Computed properties of BiSbV2O8 (P2)

BiSbV2O8 was modelled from BiVO4 (C2) by replacing 50% of the Bi by Sb in an ordered pattern.

How was it computed?
We optimised the atoms and lattice with plane-wave r2SCAN in our DFT code, keeping the symmetry. For comparison we relaxed it with the hybrid HSE06 (our DFT code) and PBEsol (our DFT code).

Computing times, on virtual CPUs of a shared AMD EPYC server
Method | k-points | One run
r2SCAN (our DFT code) | 5×5×4 | 90 s on 1 CPU
PBEsol (our DFT code) | 5×5×4 | 54 s on 1 CPU
r2SCAN+D3(BJ)-ATM (our DFT code) | 5×5×4 | 47 s on 1 CPU
r2SCANh (our DFT code) | 3×3×3 | 2.1 min on 1 CPU
HSE06 (our DFT code) | 3×3×3 | 88 s on 1 CPU
One run is the wall time to compute the 12-atom cell from scratch, at fixed geometry with those k-points, plus any analysis of its bands, orbitals and charges, which differs between methods. Semilocal runs correct the energies, forces and stresses of r2SCANh (our DFT code) and HSE06 (our DFT code) for a coarse k-mesh, and a single run's time leaves them out.

Spin-orbit coupling is left out of the properties listed below, though the crystal holds Bi and Sb. The HSE06 k-mesh is coarse, which can put its gap about 0.05 eV off.

What does the calculation predict?
Property | Method and value
Band gap (eV) | r2SCAN gives 2.73, HSE06 gives 3.65, PBEsol gives 2.46
Formation energy (eV/atom) | r2SCAN gives −2.058, HSE06 gives −1.946, PBEsol gives −1.947
Volume per atom (Å³) | r2SCAN gives 16.06, HSE06 gives 17.31, PBEsol gives 15.67
Mean static permittivity | r2SCAN gives 25.1, PBEsol gives 18.7

In r2SCAN the gap is direct in this ordered cell; the valence edge is mainly O p; the conduction edge is mainly V d. Local-orbital PBEsol+U in the program SIESTA disagrees on the volume per atom, giving 14.39 Å³.

What is known of its stability?
At 0 K, r2SCAN finds no imaginary vibration at the zone centre, though r2SCAN+D3(BJ)-ATM in our DFT code finds a vibration that is very soft or unstable. Its r2SCAN energy of mixing from BiVO4 and SbVO4 in the C2 structure is +6 meV/atom.

Where are the atoms?
The crystal is monoclinic (P2). Its primitive cell in POSCAR format:
BiSbV2O8
1.0
2.9315 0 -4.3765
0 -5.634 0
-4.8636 0 -4.4057
O V Sb Bi
8 2 1 1
Direct
0.779 0.2588 0.3945
0.2739 0.7598 0.8904
0.221 0.2588 0.6055
0.7261 0.7598 0.1096
0.1331 0.9173 0.2994
0.6375 0.4214 0.8061
0.8669 0.9173 0.7006
0.3625 0.4214 0.1939
0 0.0895 0.5
0.5 0.5916 0
0 0.9905 0
0.5 0.5178 0.5